Relaxed structures: GaTe

In a sheet of GaTe, every Te atom was replaced by S or Se. Each began in the structure of GaTe, and the atoms and the in-plane lattice relaxed within its symmetry.

A sheet of GaS, relaxed in PBEsol (GPAW):
12
Lattice="10.8824 0.0632 0 -0.6121 3.5357 0 0 0 17.8978" pbc="T T F"
S 4.615 2.62 6.382
S 1.721 0.298 7.208
S 8.065 1.396 7.319
Ga 4.006 0.694 7.579
Ga 6.374 2.924 7.902
Ga 0.853 1.968 8.633
Ga 9.418 1.63 9.265
Ga 3.896 0.675 9.996
Ga 6.264 2.905 10.318
S 2.205 2.203 10.579
S 8.549 3.301 10.69
S 5.655 0.979 11.516

A sheet of GaSe, relaxed in PBEsol (GPAW):
12
Lattice="11.2318 0.0377 0 -0.6411 3.7028 0 0 0 18.1509" pbc="T T F"
Se 4.732 2.726 6.424
Se 1.718 0.297 7.233
Se 8.341 1.444 7.351
Ga 4.102 0.71 7.707
Ga 6.576 3.045 8.021
Ga 0.838 2.052 8.754
Ga 9.753 1.688 9.397
Ga 4.014 0.695 10.13
Ga 6.488 3.03 10.444
Se 2.249 2.296 10.8
Se 8.873 3.443 10.918
Se 5.859 1.014 11.727

A sheet of GaSe, held on the lattice of GaTe, relaxed in PBEsol (GPAW):
12
Lattice="11.9037 -0.0019 0 -0.6935 4.0055 0 0 0 18.4407" pbc="T T F"
Se 4.9 2.911 6.716
Se 8.667 1.5 7.522
Se 1.85 0.32 7.55
Ga 4.292 0.743 7.901
Ga 6.919 3.261 8.128
Ga 0.91 2.22 8.982
Ga 10.3 1.783 9.459
Ga 4.291 0.743 10.312
Ga 6.918 3.261 10.54
Se 2.544 2.503 10.918
Se 9.36 3.683 10.89
Se 6.311 1.093 11.725
